Tetragonal Hf4VRu from first principles

Hf4VRu was derived from Nb4VRu (P4/mmm) by replacing Nb by Hf.

The geometry is from r2SCAN (our DFT code, 500 eV cutoff) under symmetry constraints. Single-point runs followed with the hybrid HSE06 (our DFT code).

Computing times, on virtual CPUs of a shared AMD EPYC server
Method | k-points | One run
r2SCAN (our DFT code) | 11×11×4 | 1.9 min on 1 CPU
r2SCAN+SOC (VASP) | 11×11×4 | not given
SCAN (VASP) | 11×11×4 | not given
HSE06 (our DFT code) | 9×9×3 | 2.6 min on 8 CPUs
HSE12s (our DFT code) | 9×9×3 | 78 s on 8 CPUs
One run is the wall time to compute the 6-atom cell from scratch, at fixed geometry with those k-points, plus any analysis of its bands, orbitals and charges, which differs between methods.

A machine-learned potential finds that this structure, once disturbed, distorts and gains at least 8 meV per atom. r2SCAN tends to overstate a metal's moments. The plasma energy is the unscreened one, from the bands' slopes on the Fermi surface, which was sampled on a fine grid of its own, and not on the k-mesh. It is not the plasmon's energy, which is shifted by transitions between bands. Among metals that have been measured, Drude fits to optical data mostly come within 10% of such values for simple and noble metals. They are up to about 40% lower for transition metals and their compounds, and lower still for strongly correlated ones. The mean over directions is a root mean square, and can be far from the value in any one direction: here the values in the basal plane and along c differ by a factor of up to 1.7. Spin-orbit coupling can matter with Hf: in tests on metals with 5d elements, it lowered the plasma energy by 5% typically and 17% at most. HSE06 tends to make a metal's bands too wide and its moments too large, so a GGA is often nearer to measurement. Bulk Hf4VRu was computed with parallel spins. At its relaxed geometry under PBEsol, the lower of two antiparallel starts ends about 80 meV per magnetic atom lower, so the moment, gap and stability given are not the ground state's. That test may not hold for r2SCAN, which finds much larger moments.

Tetragonal, P4/mmm (No. 123), with a = 3.291 Å, c = 10.606 Å
V 1a (0, 0, 0)
Hf 2g (0, 0, 0.3505), 2h (1/2, 1/2, 0.1580)
Ru 1d (1/2, 1/2, 1/2)

Method | Formation energy (eV/atom) | Spin moment per atom (μB) | Volume per atom (Å³) | Drude plasma energy (mean over directions), in eV
r2SCAN | −0.234 | 0.60 | 19.15 | 3.87
HSE06 | n/a | 0.66 | n/a | n/a

It has no band gap in r2SCAN, and the states at the Fermi level are mainly Hf d. It has none in HSE06 or HSE12s either. LDA in the program GPAW disagrees on the spin moment per atom, giving 0.36 μB. PBEsol in our DFT code disagrees on the spin moment per atom, giving 0.39 μB.

At 0 K, PBEsol in our DFT code finds no imaginary vibration at the zone centre, though the machine-learned potential SevenNet-0 finds a vibration that is very soft or unstable.